Relaxed structures: Cu2Ni3Ge2

Films of Cu2Ni3Ge2 were cut with (0001) or (10-11) faces. Each has the bulk's composition, and bare surfaces. Indices refer to the conventional cell of the ordered crystal (R-3m). The in-plane lattice was held at the bulk's, and all atoms relaxed.

Cu2Ni3Ge2 (R-3m), relaxed in LDA (CP2K):
{"group": "R-3m", "cell": {"a": 3.913, "c": 18.326}, "sites": [["Cu", "6c", 0, 0, 0.1357], ["Ge", "6c", 0, 0, 0.4058], ["Ni", "3a", 0, 0, 0], ["Ni", "6c", 0, 0, 0.2718]]}

The (0001) surface of Cu2Ni3Ge2 (R-3m), 12.3 Å film, relaxed in r2SCAN (our DFT code):
14
Lattice="3.9632 0 0 -1.9816 3.4322 0 0 0 24.1671" pbc="T T F"
Cu 0 2.288 6.673
Ge 1.982 1.144 7.498
Ni 0 0 7.867
Ni 0 2.288 9.074
Ni 1.982 1.144 10.079
Ge 0 0 10.309
Cu 0 2.288 11.551
Cu 1.982 1.144 12.616
Ge 0 0 13.858
Ni 0 2.288 14.088
Ni 1.982 1.144 15.093
Ni 0 0 16.3
Ge 0 2.288 16.669
Cu 1.982 1.144 17.494

The (0001) surface of Cu2Ni3Ge2 (R-3m), 12.3 Å film, relaxed in PBEsol (our DFT code):
14
Lattice="3.9586 0 0 -1.9793 3.4282 0 0 0 24.1671" pbc="T T F"
Cu 0 2.285 6.709
Ge 1.979 1.143 7.53
Ni 0 0 7.893
Ni 0 2.285 9.101
Ni 1.979 1.143 10.094
Ge 0 0 10.34
Cu 0 2.285 11.562
Cu 1.979 1.143 12.605
Ge 0 0 13.827
Ni 0 2.285 14.073
Ni 1.979 1.143 15.066
Ni 0 0 16.275
Ge 0 2.285 16.638
Cu 1.979 1.143 17.458

The (0001) surface of Cu2Ni3Ge2 (R-3m), 12.3 Å film, relaxed in r2SCAN+rVV10 (our DFT code):
14
Lattice="3.952 0 0 -1.976 3.4225 0 0 0 24.1671" pbc="T T F"
Cu 0 2.282 6.69
Ge 1.976 1.141 7.522
Ni 0 0 7.892
Ni 0 2.282 9.087
Ni 1.976 1.141 10.086
Ge 0 0 10.331
Cu 0 2.282 11.557
Cu 1.976 1.141 12.61
Ge 0 0 13.836
Ni 0 2.282 14.081
Ni 1.976 1.141 15.08
Ni 0 0 16.275
Ge 0 2.282 16.645
Cu 1.976 1.141 17.477

The (0001) surface of Cu2Ni3Ge2 (R-3m), 12.3 Å film, relaxed in LDA (CP2K):
14
Lattice="3.9133 0 0 -1.9566 3.389 0 0 0 24.1671" pbc="T T F"
Cu 0 2.259 6.759
Ge 1.957 1.13 7.558
Ni 0 0 7.947
Ni 0 2.259 9.136
Ni 1.957 1.13 10.095
Ge 0 0 10.362
Cu 0 2.259 11.575
Cu 1.957 1.13 12.593
Ge 0 0 13.806
Ni 0 2.259 14.072
Ni 1.957 1.13 15.031
Ni 0 0 16.22
Ge 0 2.259 16.609
Cu 1.957 1.13 17.408

The (10-11) surface of Cu2Ni3Ge2 (R-3m), 10.1 Å film, relaxed in r2SCAN (our DFT code):
21
Lattice="6.631 0.0155 0 -1.1932 3.7793 0 0 0 22.4717" pbc="T T F"
Ge 4.088 3.369 6.504
Ni 0.812 0.256 7.055
Cu 3.182 1.005 7.437
Ni 5.508 1.739 7.789
Cu 1.234 2.468 8.146
Ni 3.606 3.216 8.773
Ge 0.608 0.192 9.276
Ge 3.898 1.231 9.878
Ni -0.457 1.934 10.318
Cu 1.89 2.675 10.696
Ni 4.235 3.415 11.236
Cu 1.142 0.361 11.776
Ni 3.488 1.101 12.154
Ge 5.765 1.82 12.594
Ge 2.424 2.843 13.196
Ni 4.864 3.614 13.698
Cu 1.798 0.568 14.326
Ni 4.155 1.312 14.683
Cu -0.15 2.031 15.035
Ni 2.22 2.779 15.416
Ge 4.382 3.461 15.967

The (10-11) surface of Cu2Ni3Ge2 (R-3m), 10.1 Å film, relaxed in PBEsol (our DFT code):
21
Lattice="6.5745 0.0001 0 -1.1918 3.7749 0 0 0 22.4717" pbc="T T F"
Ge 4.02 3.345 6.516
Ni 0.808 0.255 7.05
Cu 3.167 1 7.436
Ni 5.478 1.729 7.795
Cu 1.243 2.468 8.141
Ni 3.598 3.211 8.796
Ge 0.647 0.204 9.28
Ge 3.831 1.209 9.884
Ni -0.466 1.929 10.303
Cu 1.861 2.663 10.692
Ni 4.191 3.399 11.236
Cu 1.138 0.359 11.779
Ni 3.465 1.094 12.169
Ge 5.743 1.813 12.587
Ge 2.352 2.818 13.192
Ni 4.784 3.586 13.676
Cu 1.756 0.554 14.331
Ni 4.096 1.293 14.677
Cu -0.168 2.023 15.035
Ni 2.191 2.767 15.422
Ge 4.362 3.453 15.955

The (10-11) surface of Cu2Ni3Ge2 (R-3m), 10.1 Å film, relaxed in r2SCAN+rVV10 (our DFT code):
21
Lattice="6.5933 0.0095 0 -1.1898 3.7686 0 0 0 22.4717" pbc="T T F"
Ge 4.04 3.348 6.513
Ni 0.804 0.254 7.054
Cu 3.168 1 7.439
Ni 5.484 1.731 7.797
Cu 1.238 2.463 8.153
Ni 3.604 3.21 8.79
Ge 0.622 0.197 9.277
Ge 3.854 1.217 9.883
Ni -0.465 1.925 10.309
Cu 1.872 2.663 10.698
Ni 4.208 3.401 11.236
Cu 1.14 0.36 11.774
Ni 3.477 1.098 12.162
Ge 5.751 1.816 12.588
Ge 2.389 2.827 13.195
Ni 4.812 3.591 13.682
Cu 1.774 0.56 14.318
Ni 4.121 1.301 14.675
Cu -0.156 2.023 15.033
Ni 2.208 2.769 15.417
Ge 4.375 3.453 15.959

The (10-11) surface of Cu2Ni3Ge2 (R-3m), 10.1 Å film, relaxed in LDA (CP2K):
21
Lattice="6.5156 0.0052 0 -1.1781 3.7317 0 0 0 22.4717" pbc="T T F"
Ge 3.948 3.298 6.555
Ni 0.754 0.238 7.129
Cu 3.123 0.986 7.438
Ni 5.419 1.711 7.852
Cu 1.231 2.44 8.162
Ni 3.58 3.182 8.823
Ge 0.64 0.202 9.335
Ge 3.782 1.194 9.873
Ni -0.487 1.898 10.334
Cu 1.834 2.631 10.677
Ni 4.156 3.364 11.236
Cu 1.141 0.36 11.795
Ni 3.461 1.093 12.137
Ge 5.708 1.802 12.599
Ge 2.334 2.789 13.137
Ni 4.732 3.546 13.648
Cu 1.744 0.551 14.31
Ni 4.072 1.285 14.619
Cu -0.148 2.005 15.034
Ni 2.221 2.753 15.342
Ge 4.364 3.43 15.917
